Relaxed structures: GaAl4As5

In GaAl4As5, every As atom was replaced by N, P or Sb. Each began in the structure of GaAl4As5, and the atoms and the lattice relaxed within its symmetry.

GaAl4As5 (Imm2), relaxed in r2SCAN (our DFT code):
{"group": "Imm2", "cell": {"a": 4.017, "b": 20.069, "c": 5.672}, "sites": [["Al", "4d", 0, 0.0999, 0], ["Al", "4d", 0, 0.3001, 0.9995], ["As", "2a", 0, 0, 0.2499], ["As", "4d", 0, 0.2001, 0.2498], ["As", "4d", 0, 0.4, 0.2505], ["Ga", "2b", 0, 0.5, 0.0004]]}

GaAl4As5 (Imm2), relaxed in N12 (VASP):
{"group": "Imm2", "cell": {"a": 3.986, "b": 19.912, "c": 5.627}, "sites": [["Al", "4d", 0, 0.1002, 0.9999], ["Al", "4d", 0, 0.2999, 0.9999], ["As", "2a", 0, 0, 0.2478], ["As", "4d", 0, 0.2001, 0.2505], ["As", "4d", 0, 0.3996, 0.2509], ["Ga", "2b", 0, 0.5, 0.9998]]}

GaAl4As5 (Imm2), relaxed in r2SCAN+D4 (our DFT code):
{"group": "Imm2", "cell": {"a": 4.003, "b": 20.001, "c": 5.653}, "sites": [["Al", "4d", 0, 0.0999, 0], ["Al", "4d", 0, 0.3001, 0.9995], ["As", "2a", 0, 0, 0.25], ["As", "4d", 0, 0.2001, 0.2497], ["As", "4d", 0, 0.4, 0.2505], ["Ga", "2b", 0, 0.5, 0.0004]]}

GaAl4N5 (Imm2), relaxed in r2SCAN+D4 (our DFT code):
{"group": "Imm2", "cell": {"a": 3.1, "b": 15.501, "c": 4.38}, "sites": [["Al", "4d", 0, 0.1012, 0], ["Al", "4d", 0, 0.2992, 0.9999], ["Ga", "2b", 0, 0.5, 0.0004], ["N", "2a", 0, 0, 0.2359], ["N", "4d", 0, 0.2001, 0.252], ["N", "4d", 0, 0.3971, 0.2551]]}

GaAl4P5 (Imm2), relaxed in r2SCAN (our DFT code):
{"group": "Imm2", "cell": {"a": 3.873, "b": 19.354, "c": 5.471}, "sites": [["Al", "4d", 0, 0.0998, 0], ["Al", "4d", 0, 0.3002, 0.0002], ["Ga", "2b", 0, 0.5, 0], ["P", "2a", 0, 0, 0.7496], ["P", "4d", 0, 0.2, 0.7502], ["P", "4d", 0, 0.4002, 0.7498]]}

GaAl4P5 (Imm2), relaxed in N12 (VASP):
{"group": "Imm2", "cell": {"a": 3.826, "b": 19.116, "c": 5.404}, "sites": [["Al", "4d", 0, 0.1001, 0.0001], ["Al", "4d", 0, 0.2999, 0], ["Ga", "2b", 0, 0.5, 0.0002], ["P", "2a", 0, 0, 0.7518], ["P", "4d", 0, 0.2, 0.7496], ["P", "4d", 0, 0.3997, 0.7493]]}

GaAl4P5 (Imm2), relaxed in r2SCAN+D4 (our DFT code):
{"group": "Imm2", "cell": {"a": 3.86, "b": 19.292, "c": 5.454}, "sites": [["Al", "4d", 0, 0.0998, 0], ["Al", "4d", 0, 0.3002, 0.9998], ["Ga", "2b", 0, 0.5, 0], ["P", "2a", 0, 0, 0.2504], ["P", "4d", 0, 0.2, 0.2498], ["P", "4d", 0, 0.4002, 0.2502]]}

GaAl4Sb5 (Imm2), relaxed in r2SCAN (our DFT code):
{"group": "Imm2", "cell": {"a": 4.366, "b": 21.812, "c": 6.164}, "sites": [["Al", "4d", 0, 0.0997, 0.0001], ["Al", "4d", 0, 0.3003, 0.9995], ["Ga", "2b", 0, 0.5, 0.0004], ["Sb", "2a", 0, 0, 0.2523], ["Sb", "4d", 0, 0.2001, 0.2493], ["Sb", "4d", 0, 0.4005, 0.2498]]}

GaAl4Sb5 (Imm2), relaxed in N12 (VASP):
{"group": "Imm2", "cell": {"a": 4.332, "b": 21.633, "c": 6.113}, "sites": [["Al", "4d", 0, 0.1, 0.9999], ["Al", "4d", 0, 0.3001, 0.9999], ["Ga", "2b", 0, 0.5, 0.9998], ["Sb", "2a", 0, 0, 0.2497], ["Sb", "4d", 0, 0.2, 0.2501], ["Sb", "4d", 0, 0.4, 0.2503]]}

GaAl4Sb5 (Imm2), relaxed in r2SCAN+D4 (our DFT code):
{"group": "Imm2", "cell": {"a": 4.35, "b": 21.733, "c": 6.141}, "sites": [["Al", "4d", 0, 0.0997, 0.0001], ["Al", "4d", 0, 0.3003, 0.9995], ["Ga", "2b", 0, 0.5, 0.0003], ["Sb", "2a", 0, 0, 0.2524], ["Sb", "4d", 0, 0.2001, 0.2493], ["Sb", "4d", 0, 0.4005, 0.2498]]}

GaAl4P5 (Imm2), held on the lattice of GaAl4As5, relaxed in r2SCAN (our DFT code):
{"group": "Imm2", "cell": {"a": 4.017, "b": 20.069, "c": 5.672}, "sites": [["Al", "4d", 0, 0.0999, 0], ["Al", "4d", 0, 0.3001, 0.9997], ["Ga", "2b", 0, 0.5, 0.0002], ["P", "2a", 0, 0, 0.2494], ["P", "4d", 0, 0.2, 0.2499], ["P", "4d", 0, 0.3999, 0.2505]]}

GaAl4P5 (Imm2), held on the lattice of GaAl4As5, relaxed in N12 (VASP):
{"group": "Imm2", "cell": {"a": 3.986, "b": 19.912, "c": 5.627}, "sites": [["Al", "4d", 0, 0.1002, 0.9999], ["Al", "4d", 0, 0.2999, 0.0001], ["Ga", "2b", 0, 0.5, 0.9997], ["P", "2a", 0, 0, 0.2473], ["P", "4d", 0, 0.2, 0.2505], ["P", "4d", 0, 0.3995, 0.2511]]}

GaAl4P5 (Imm2), held on the lattice of GaAl4As5, relaxed in r2SCAN+D4 (our DFT code):
{"group": "Imm2", "cell": {"a": 4.003, "b": 20.001, "c": 5.653}, "sites": [["Al", "4d", 0, 0.0999, 0], ["Al", "4d", 0, 0.3001, 0.9997], ["Ga", "2b", 0, 0.5, 0.0002], ["P", "2a", 0, 0, 0.2496], ["P", "4d", 0, 0.2, 0.2499], ["P", "4d", 0, 0.4, 0.2505]]}
